Relaxed structures: NbSb2

Films of NbSb2 with (110) faces were cut to different thicknesses. Each has the bulk's composition, and bare surfaces. The in-plane lattice was held at the bulk's, and all atoms relaxed.

The (110) surface of NbSb2 (C2/m), 6.7 Å film, relaxed in PBEsol (VASP):
12
Lattice="5.4252 0 0 -1.5046 7.324 0 0 0 19.0563" pbc="T T F"
Sb 3.287 6.095 6.7
Sb 4.744 2.87 7.103
Nb 0.48 5.415 7.446
Sb 2.017 3.131 8.243
Nb 0.494 0.638 8.549
Sb 3.171 0.024 9.174
Sb -1.065 5.367 9.883
Nb 1.611 4.753 10.508
Sb 0.089 2.26 10.813
Nb 0.121 7.3 11.61
Sb 2.787 2.521 11.954
Sb 2.739 6.62 12.356

The (110) surface of NbSb2 (C2/m), 10.0 Å film, relaxed in PBEsol (VASP):
18
Lattice="5.4252 0 0 -1.5046 7.324 0 0 0 22.402" pbc="T T F"
Sb 3.21 6.076 6.683
Sb 4.72 2.865 7.136
Nb 0.435 5.404 7.448
Sb 2.007 3.171 8.27
Nb 0.505 0.595 8.489
Sb 1.682 7.282 9.205
Sb -1.046 5.418 9.889
Sb 0.237 2.236 10.675
Nb 1.636 4.737 10.673
Nb 1.673 0.009 11.729
Sb 3.072 2.511 11.727
Sb 2.851 6.653 12.513
Sb 0.123 4.789 13.197
Nb 2.804 4.152 13.913
Sb 1.302 1.575 14.132
Nb 1.369 6.667 14.954
Sb 4.014 1.881 15.266
Sb 4.02 5.995 15.719

The (110) surface of NbSb2 (C2/m), 13.4 Å film, relaxed in PBEsol (VASP):
24
Lattice="5.4252 0 0 -1.5046 7.324 0 0 0 25.7478" pbc="T T F"
Sb 3.215 6.082 6.682
Sb 4.715 2.863 7.134
Nb 0.44 5.403 7.446
Sb 2.004 3.168 8.261
Nb 0.505 0.593 8.494
Sb 1.684 7.269 9.209
Sb -1.045 5.411 9.888
Sb 0.257 2.226 10.685
Nb 1.642 4.727 10.685
Sb 3.095 2.528 11.715
Nb 0.188 7.316 11.717
Sb 2.86 6.61 12.553
Sb 0.148 4.817 13.195
Sb 1.418 1.575 14.033
Nb 2.82 4.11 14.031
Sb 4.256 1.876 15.063
Nb 1.366 6.699 15.062
Sb 4.053 6.015 15.86
Sb 1.323 4.157 16.538
Nb 4.008 3.509 17.253
Sb 2.509 0.934 17.487
Nb 2.568 6.024 18.302
Sb -0.203 1.239 18.613
Sb -0.208 5.344 19.066
